Relaxed structures: SrFeCO2

Biaxial strain was applied to SrFeCO2 in the (100) plane. Positive strain is tensile. The atoms and the rest of the lattice relaxed, so that the only stress is the imposed one.

SrFeCO2 (P4/mmm), spin-polarized, relaxed in PBEsol (GPAW):
{"group": "P4/mmm", "cell": {"a": 3.988, "c": 3.617}, "sites": [["C", "1c", 0.5, 0.5, 0], ["Fe", "1d", 0.5, 0.5, 0.5], ["O", "2e", 0, 0.5, 0.5], ["Sr", "1a", 0, 0, 0]]}

SrFeCO2 (P4/mmm), -2.4% biaxial strain in the (100) plane, spin-polarized, relaxed in PBEsol (GPAW):
{"group": "Pmmm", "cell": {"a": 3.53, "b": 3.892, "c": 4.067}, "sites": [["C", "1g", 0, 0.5, 0.5], ["Fe", "1h", 0.5, 0.5, 0.5], ["O", "1d", 0.5, 0, 0.5], ["O", "1f", 0.5, 0.5, 0], ["Sr", "1a", 0, 0, 0]]}

SrFeCO2 (P4/mmm), -1.2% biaxial strain in the (100) plane, spin-polarized, relaxed in PBEsol (GPAW):
{"group": "Pmmm", "cell": {"a": 3.573, "b": 3.94, "c": 4.027}, "sites": [["C", "1g", 0, 0.5, 0.5], ["Fe", "1h", 0.5, 0.5, 0.5], ["O", "1d", 0.5, 0, 0.5], ["O", "1f", 0.5, 0.5, 0], ["Sr", "1a", 0, 0, 0]]}

SrFeCO2 (P4/mmm), +1.2% biaxial strain in the (100) plane, spin-polarized, relaxed in PBEsol (GPAW):
{"group": "Pmmm", "cell": {"a": 3.66, "b": 3.948, "c": 4.036}, "sites": [["C", "1g", 0, 0.5, 0.5], ["Fe", "1h", 0.5, 0.5, 0.5], ["O", "1d", 0.5, 0, 0.5], ["O", "1f", 0.5, 0.5, 0], ["Sr", "1a", 0, 0, 0]]}

SrFeCO2 (P4/mmm), +2.4% biaxial strain in the (100) plane, spin-polarized, relaxed in PBEsol (GPAW):
{"group": "Pmmm", "cell": {"a": 3.704, "b": 3.901, "c": 4.083}, "sites": [["C", "1g", 0, 0.5, 0.5], ["Fe", "1h", 0.5, 0.5, 0.5], ["O", "1d", 0.5, 0, 0.5], ["O", "1f", 0.5, 0.5, 0], ["Sr", "1a", 0, 0, 0]]}

SrFeCO2 (P4/mmm), +2.4% biaxial strain in the (100) plane, other dimensions held, spin-polarized, relaxed in PBEsol (GPAW):
{"group": "Pmmm", "cell": {"a": 3.704, "b": 3.988, "c": 4.083}, "sites": [["C", "1g", 0, 0.5, 0.5], ["Fe", "1h", 0.5, 0.5, 0.5], ["O", "1d", 0.5, 0, 0.5], ["O", "1f", 0.5, 0.5, 0], ["Sr", "1a", 0, 0, 0]]}
